Relaxed structures: Nb5V

In Nb5V, one Nb atom in 20 (site 3 of 3) was replaced by Mo, Hf or Ta. All runs used one cell of 24 atoms, in which the atoms and the lattice relaxed.

Nb5V (C2/m), relaxed in PBEsol:
{"group": "C2/m", "cell": {"a": 4.593, "b": 13.591, "c": 3.23, "beta": 90.1}, "sites": [["Nb", "2a", 0, 0, 0], ["Nb", "4g", 0, 0.3385, 0], ["Nb", "4h", 0, 0.1643, 0.5], ["V", "2d", 0, 0.5, 0.5]]}

Nb5V (C2/m), relaxed in HSE06:
{"group": "C2/m", "cell": {"a": 4.772, "b": 13.133, "c": 3.273, "beta": 90.03}, "sites": [["Nb", "2a", 0, 0, 0], ["Nb", "4g", 0, 0.341, 0], ["Nb", "4h", 0, 0.164, 0.5], ["V", "2d", 0, 0.5, 0.5]]}

Mo substituting for Nb (site 3 of 3) in Nb5V (C2/m), 1 in 20, relaxed in PBEsol:
24
Lattice="-2.2923 -6.7883 -3.2248 -2.2923 6.7883 -3.2248 4.5737 0 -6.4417" pbc="T T T"
Nb -0.001 0.002 -9.675
Nb -0.007 -2.239 -8.057
V -2.283 -0.008 -8.066
Nb -0.007 2.235 -8.057
Nb 2.278 4.562 -8.054
Nb 2.285 -4.558 -8.047
V 2.27 -0.008 -8.049
Nb -2.324 2.198 -6.465
Nb 2.313 2.195 -6.46
Nb -0.034 -4.593 -6.43
Nb -2.301 -2.229 -6.428
Nb 2.289 -2.192 -6.45
Nb -0.013 0.002 -6.439
Nb -0.01 4.596 -6.44
Mo -2.294 -4.556 -4.836
Nb 0 -2.226 -4.836
V -2.294 -0.001 -4.836
V 2.285 0.008 -4.832
Nb -0.006 2.231 -4.842
Nb -2.294 4.558 -4.836
Nb -2.285 -6.761 -3.249
Nb -2.287 -2.229 -3.245
Nb -0.01 0.028 -3.199
Nb -2.264 2.198 -3.207

Mo substituting for Nb (site 3 of 3) in Nb5V (C2/m), 1 in 20, relaxed in HISS (doubtful: it relaxed to a cell whose proportions differ from the given one's by over 8%):
24
Lattice="-2.3843 -6.5081 -3.2737 -2.3843 6.5081 -3.2737 4.806 0 -6.5741" pbc="T T T"
Nb 0.045 -0.007 -9.863
Nb 2.401 -4.369 -8.178
Nb 0.023 -2.143 -8.201
V -2.328 -0.006 -8.2
V 2.375 -0.006 -8.202
Nb 0.023 2.119 -8.201
Nb 2.372 4.37 -8.181
Nb 2.439 -2.058 -6.592
Nb -2.429 2.073 -6.573
Nb 2.454 2.08 -6.605
Nb -0.023 -4.428 -6.524
Nb -2.394 -2.128 -6.496
Nb 0.002 -0.007 -6.539
Nb -0.008 4.45 -6.536
Nb 0.03 2.139 -4.95
Mo -2.38 -4.354 -4.914
Nb 0.059 -2.138 -4.948
V -2.38 0 -4.914
V 2.408 0.016 -4.927
Nb -2.38 4.37 -4.914
Nb -2.376 -6.467 -3.32
Nb -2.365 -2.128 -3.332
Nb -2.33 2.073 -3.255
Nb 0.001 0.041 -3.234

Mo substituting for Nb (site 3 of 3) in Nb5V (C2/m), 1 in 20, relaxed in HSE06:
24
Lattice="-2.3597 -6.5822 -3.2542 -2.3597 6.5822 -3.2542 4.7676 0 -6.5427" pbc="T T T"
Nb 0.053 -0.001 -9.802
Nb 0.03 -2.165 -8.157
V -2.312 -0.006 -8.166
Nb 0.03 2.154 -8.157
Nb 2.393 -4.423 -8.141
V 2.372 -0.006 -8.147
Nb 2.376 4.425 -8.142
Nb 2.418 -2.087 -6.555
Nb 2.43 2.106 -6.56
Nb -0.011 -4.477 -6.5
Nb -2.369 -2.148 -6.474
Nb 0.007 -0.001 -6.512
Nb -2.396 2.096 -6.537
Nb 0.002 4.495 -6.505
Mo -2.354 -4.41 -4.886
Nb 0.044 -2.157 -4.918
V -2.354 -0.007 -4.886
V 2.39 0.018 -4.903
Nb 0.027 2.16 -4.918
Nb -2.354 4.416 -4.886
Nb -2.352 -6.546 -3.294
Nb -2.339 -2.148 -3.297
Nb 0.005 0.036 -3.223
Nb -2.311 2.096 -3.234

Hf substituting for Nb (site 3 of 3) in Nb5V (C2/m), 1 in 20, relaxed in PBEsol:
24
Lattice="-2.3067 -6.8088 -3.2379 -2.3067 6.8088 -3.2379 4.6101 0 -6.4734" pbc="T T T"
Nb 2.301 -2.136 -9.684
Nb -0.012 -0.007 -9.708
Nb 2.26 2.19 -9.74
Nb 2.294 6.766 -9.683
Nb 2.3 -4.571 -8.119
Nb -0.002 -2.234 -8.093
V -2.332 0.022 -8.098
V 2.327 0.022 -8.088
Nb -0.002 2.231 -8.093
Nb 2.31 4.551 -8.089
Nb 0.039 -4.616 -6.5
Nb 2.301 -2.202 -6.468
Nb -2.305 -2.136 -6.503
Nb 0.008 -0.007 -6.478
Nb 0.002 4.607 -6.48
Nb -2.265 2.19 -6.446
Nb 2.264 2.193 -6.449
Hf -2.307 -4.552 -4.857
Nb -0.008 -2.258 -4.859
V -2.307 0.005 -4.857
V 2.305 -0.016 -4.855
Nb -2.307 4.569 -4.857
Nb 0.002 2.238 -4.83
Nb 0.009 -0.043 -3.266

Hf substituting for Nb (site 3 of 3) in Nb5V (C2/m), 1 in 20, relaxed in HISS (doubtful: it relaxed to a cell whose proportions differ from the given one's by over 8%):
24
Lattice="-2.4083 -6.5546 -3.2928 -2.4083 6.5546 -3.2928 4.8278 0 -6.5937" pbc="T T T"
Nb 0.008 0.009 -9.87
Nb 2.399 -1.977 -9.827
Nb 2.374 6.473 -9.797
Nb 2.401 -4.39 -8.266
Nb 0.007 -2.141 -8.237
V -2.441 0.013 -8.229
V 2.455 0.013 -8.245
Nb 0.007 2.142 -8.237
Nb 2.453 4.373 -8.24
Nb 0.067 -4.481 -6.602
Nb 2.407 -2.118 -6.575
Nb -2.385 -1.977 -6.647
Nb 0.006 0.009 -6.604
Nb 2.356 2.073 -6.58
Nb 0.016 4.436 -6.606
Nb -2.378 2.088 -6.521
Hf -2.407 -4.38 -4.94
Nb -0.03 -2.181 -4.941
V -2.407 0.02 -4.94
V 2.415 -0.043 -4.944
Nb 0.021 2.164 -4.915
Nb -2.407 4.42 -4.94
Nb 0.048 -0.081 -3.384
Nb -2.436 2.088 -3.359

Hf substituting for Nb (site 3 of 3) in Nb5V (C2/m), 1 in 20, relaxed in HSE06:
24
Lattice="-2.3526 -6.792 -3.2691 -2.3526 6.792 -3.2691 4.661 0 -6.5066" pbc="T T T"
Nb -0.045 -0.025 -9.792
Nb 2.257 2.154 -9.817
Nb 2.308 -2.037 -9.737
Nb 2.281 6.751 -9.749
Nb 2.309 -4.563 -8.168
Nb -0.028 -2.243 -8.153
V -2.406 0.028 -8.161
Nb -0.028 2.178 -8.153
V 2.351 0.028 -8.144
Nb 2.316 4.537 -8.146
Nb 0.037 -4.675 -6.554
Nb -2.363 -2.037 -6.569
Nb 2.313 -2.18 -6.499
Nb -0.011 -0.025 -6.514
Nb 2.26 2.117 -6.483
Nb -2.313 2.154 -6.489
Nb -0.016 4.612 -6.537
Hf -2.358 -4.495 -4.9
Nb -0.019 -2.255 -4.891
V 2.325 -0.052 -4.884
V -2.358 0.047 -4.9
Nb -0.012 2.229 -4.869
Nb -2.358 4.586 -4.9
Nb 0.016 -0.041 -3.287

Ta substituting for Nb (site 3 of 3) in Nb5V (C2/m), 1 in 20, relaxed in PBEsol:
24
Lattice="-2.2963 -6.8007 -3.2309 -2.2963 6.8007 -3.2309 4.5922 0 -6.4617" pbc="T T T"
Nb 2.295 -2.188 -9.688
Nb -0.003 -0.001 -9.691
Nb 2.288 2.195 -9.696
Nb 2.293 6.789 -9.686
Nb 2.297 -4.567 -8.094
Nb 0 -2.232 -8.077
V -2.314 0.018 -8.079
V 2.314 0.018 -8.075
Nb 0 2.234 -8.077
Nb 2.305 4.551 -8.075
Nb 0.007 -4.602 -6.466
Nb -2.296 -2.188 -6.466
Nb 2.295 -2.196 -6.46
Nb 0.003 -0.001 -6.463
Nb -2.289 2.195 -6.459
Nb 2.288 2.199 -6.457
Nb 0.001 4.604 -6.464
Ta -2.296 -4.561 -4.846
Nb -0.009 -2.249 -4.848
V -2.296 -0.001 -4.846
V 2.296 0 -4.846
Nb -0.001 2.234 -4.829
Nb -2.296 4.562 -4.846
Nb 0.003 -0.012 -3.237

Ta substituting for Nb (site 3 of 3) in Nb5V (C2/m), 1 in 20, relaxed in HISS (doubtful: it relaxed to a cell whose proportions differ from the given one's by over 8%):
24
Lattice="-2.3918 -6.5085 -3.2815 -2.3918 6.5085 -3.2815 4.8315 0 -6.5971" pbc="T T T"
Nb 2.431 -2.044 -9.854
Nb 0.028 0.007 -9.858
Nb 2.434 2.068 -9.881
Nb 2.433 6.481 -9.848
Nb 2.441 -4.369 -8.252
Nb 0.03 -2.126 -8.225
V -2.415 0.013 -8.218
V 2.475 0.013 -8.232
Nb 0.03 2.143 -8.225
Nb 2.466 4.352 -8.242
Nb 0.025 -4.436 -6.589
Nb 2.417 -2.077 -6.576
Nb -2.371 -2.044 -6.596
Nb 0.032 0.007 -6.592
Nb -2.374 2.068 -6.569
Nb 2.427 2.072 -6.58
Nb 0.035 4.431 -6.593
Ta -2.386 -4.368 -4.927
Nb -0.014 -2.156 -4.927
V -2.386 0.008 -4.927
V 2.422 -0.01 -4.944
Nb 0.011 2.139 -4.916
Nb -2.386 4.364 -4.927
Nb 0.019 -0.028 -3.32

Ta substituting for Nb (site 3 of 3) in Nb5V (C2/m), 1 in 20, relaxed in HSE06:
24
Lattice="-2.3235 -6.8206 -3.2533 -2.3235 6.8206 -3.2533 4.6218 0 -6.4887" pbc="T T T"
Nb 2.295 -2.149 -9.737
Nb -0.024 -0.001 -9.747
Nb 2.288 2.16 -9.744
Nb 2.29 6.801 -9.737
Nb 2.305 -4.593 -8.145
Nb -0.016 -2.225 -8.122
V -2.361 0.028 -8.129
V 2.33 0.028 -8.115
Nb -0.016 2.23 -8.122
Nb 2.313 4.568 -8.117
Nb 0.002 -4.654 -6.505
Nb 2.301 -2.162 -6.491
Nb -2.326 -2.149 -6.507
Nb -0.008 -0.001 -6.497
Nb -2.319 2.16 -6.5
Nb 2.29 2.167 -6.486
Nb -0.009 4.659 -6.5
Ta -2.327 -4.583 -4.878
Nb -0.021 -2.252 -4.874
V -2.327 -0.001 -4.878
V 2.308 -0.002 -4.869
Nb -2.327 4.583 -4.878
Nb -0.013 2.227 -4.846
Nb 0.002 -0.02 -3.254
